Relaxed structures: GeS2

A uniaxial stress strained GeS2 along [001]. Positive strain is tensile. The atoms and the rest of the lattice relaxed, so that the only stress is the imposed one.

GeS2 (I-42d), relaxed in HSE06 (our DFT code):
{"group": "I-42d", "cell": {"a": 5.732, "c": 9.013}, "sites": [["Ge", "4a", 0, 0, 0], ["S", "8d", 0.2228, 0.75, 0.125]]}

GeS2 (I-42d), -3% uniaxial strain along [001], relaxed in HSE06 (our DFT code):
{"group": "I-42d", "cell": {"a": 5.82, "c": 8.74}, "sites": [["Ge", "4a", 0, 0, 0], ["S", "8d", 0.2197, 0.75, 0.125]]}

GeS2 (I-42d), -3% uniaxial strain along [001], relaxed in PBEsol (ABINIT):
{"group": "I-42d", "cell": {"a": 5.689, "c": 8.759}, "sites": [["Ge", "4a", 0, 0, 0], ["S", "8d", 0.2331, 0.75, 0.125]]}

GeS2 (I-42d), -3% uniaxial strain along [001], relaxed in r2SCAN (our DFT code):
{"group": "I-42d", "cell": {"a": 5.771, "c": 8.744}, "sites": [["Ge", "4a", 0, 0, 0], ["S", "8d", 0.2246, 0.75, 0.125]]}

GeS2 (I-42d), -1.5% uniaxial strain along [001], relaxed in HSE06 (our DFT code):
{"group": "I-42d", "cell": {"a": 5.777, "c": 8.875}, "sites": [["Ge", "4a", 0, 0, 0], ["S", "8d", 0.2212, 0.75, 0.125]]}

GeS2 (I-42d), -1.5% uniaxial strain along [001], relaxed in PBEsol (ABINIT):
{"group": "I-42d", "cell": {"a": 5.641, "c": 8.895}, "sites": [["Ge", "4a", 0, 0, 0], ["S", "8d", 0.2351, 0.75, 0.125]]}

GeS2 (I-42d), -1.5% uniaxial strain along [001], relaxed in r2SCAN (our DFT code):
{"group": "I-42d", "cell": {"a": 5.726, "c": 8.879}, "sites": [["Ge", "4a", 0, 0, 0], ["S", "8d", 0.2263, 0.75, 0.125]]}

GeS2 (I-42d), +1.5% uniaxial strain along [001], relaxed in HSE06 (our DFT code):
{"group": "I-42d", "cell": {"a": 5.688, "c": 9.146}, "sites": [["Ge", "4a", 0, 0, 0], ["S", "8d", 0.2245, 0.75, 0.125]]}

GeS2 (I-42d), +1.5% uniaxial strain along [001], relaxed in PBEsol (ABINIT):
{"group": "I-42d", "cell": {"a": 5.54, "c": 9.165}, "sites": [["Ge", "4a", 0, 0, 0], ["S", "8d", 0.2396, 0.75, 0.125]]}

GeS2 (I-42d), +1.5% uniaxial strain along [001], relaxed in r2SCAN (our DFT code):
{"group": "I-42d", "cell": {"a": 5.632, "c": 9.15}, "sites": [["Ge", "4a", 0, 0, 0], ["S", "8d", 0.23, 0.75, 0.125]]}

GeS2 (I-42d), +3% uniaxial strain along [001], relaxed in HSE06 (our DFT code):
{"group": "I-42d", "cell": {"a": 5.641, "c": 9.281}, "sites": [["Ge", "4a", 0, 0, 0], ["S", "8d", 0.2262, 0.75, 0.125]]}

GeS2 (I-42d), +3% uniaxial strain along [001], relaxed in PBEsol (ABINIT):
{"group": "I-42d", "cell": {"a": 5.488, "c": 9.301}, "sites": [["Ge", "4a", 0, 0, 0], ["S", "8d", 0.2418, 0.75, 0.125]]}

GeS2 (I-42d), +3% uniaxial strain along [001], relaxed in r2SCAN (our DFT code):
{"group": "I-42d", "cell": {"a": 5.584, "c": 9.285}, "sites": [["Ge", "4a", 0, 0, 0], ["S", "8d", 0.2319, 0.75, 0.125]]}

GeS2 (I-42d), +3% uniaxial strain along [001], other dimensions held, relaxed in HSE06 (our DFT code):
{"group": "I-42d", "cell": {"a": 5.732, "c": 9.281}, "sites": [["Ge", "4a", 0, 0, 0], ["S", "8d", 0.2196, 0.75, 0.125]]}

GeS2 (I-42d), +3% uniaxial strain along [001], other dimensions held, relaxed in PBEsol (ABINIT):
{"group": "I-42d", "cell": {"a": 5.587, "c": 9.301}, "sites": [["Ge", "4a", 0, 0, 0], ["S", "8d", 0.2342, 0.75, 0.125]]}

GeS2 (I-42d), +3% uniaxial strain along [001], other dimensions held, relaxed in r2SCAN (our DFT code):
{"group": "I-42d", "cell": {"a": 5.679, "c": 9.285}, "sites": [["Ge", "4a", 0, 0, 0], ["S", "8d", 0.2249, 0.75, 0.125]]}
